Relaxed structures: Hf2SSe2Te

Biaxial strain was applied to Hf2SSe2Te in the (0001) plane. Positive strain is tensile. Indices refer to the conventional cell of the ordered crystal (P3m1). The atoms and the rest of the lattice relaxed, so that the only stress is the imposed one.

Hf2SSe2Te (P3m1), -2.4% biaxial strain in the (0001) plane, relaxed in PBE+D3(BJ) (GPAW):
{"group": "P3m1", "cell": {"a": 3.621, "c": 12.46}, "sites": [["Hf", "1b", "1/3", "2/3", 0.0167], ["Hf", "1b", "1/3", "2/3", 0.4871], ["S", "1a", 0, 0, 0.3723], ["Se", "1c", "2/3", "1/3", 0.1442], ["Se", "1c", "2/3", "1/3", 0.6198], ["Te", "1a", 0, 0, 0.8599]]}

Hf2SSe2Te (P3m1), -1.2% biaxial strain in the (0001) plane, relaxed in PBE+D3(BJ) (GPAW):
{"group": "P3m1", "cell": {"a": 3.666, "c": 12.404}, "sites": [["Hf", "1b", "1/3", "2/3", 0.0166], ["Hf", "1b", "1/3", "2/3", 0.4871], ["S", "1a", 0, 0, 0.3735], ["Se", "1c", "2/3", "1/3", 0.1431], ["Se", "1c", "2/3", "1/3", 0.619], ["Te", "1a", 0, 0, 0.8606]]}

Hf2SSe2Te (P3m1), +1.2% biaxial strain in the (0001) plane, relaxed in PBE+D3(BJ) (GPAW):
{"group": "P3m1", "cell": {"a": 3.755, "c": 12.27}, "sites": [["Hf", "1b", "1/3", "2/3", 0.0165], ["Hf", "1b", "1/3", "2/3", 0.4871], ["S", "1a", 0, 0, 0.376], ["Se", "1c", "2/3", "1/3", 0.1409], ["Se", "1c", "2/3", "1/3", 0.6174], ["Te", "1a", 0, 0, 0.8622]]}

Hf2SSe2Te (P3m1), +2.4% biaxial strain in the (0001) plane, relaxed in PBE+D3(BJ) (GPAW):
{"group": "P3m1", "cell": {"a": 3.799, "c": 12.192}, "sites": [["Hf", "1b", "1/3", "2/3", 0.0164], ["Hf", "1b", "1/3", "2/3", 0.487], ["S", "1a", 0, 0, 0.3772], ["Se", "1c", "2/3", "1/3", 0.1397], ["Se", "1c", "2/3", "1/3", 0.6166], ["Te", "1a", 0, 0, 0.8631]]}

Hf2SSe2Te (P3m1), +2.4% biaxial strain in the (0001) plane, other dimensions held, relaxed in PBE+D3(BJ) (GPAW):
{"group": "P3m1", "cell": {"a": 3.799, "c": 12.344}, "sites": [["Hf", "1b", "1/3", "2/3", 0.0163], ["Hf", "1b", "1/3", "2/3", 0.487], ["S", "1a", 0, 0, 0.3784], ["Se", "1c", "2/3", "1/3", 0.1384], ["Se", "1c", "2/3", "1/3", 0.6153], ["Te", "1a", 0, 0, 0.8646]]}
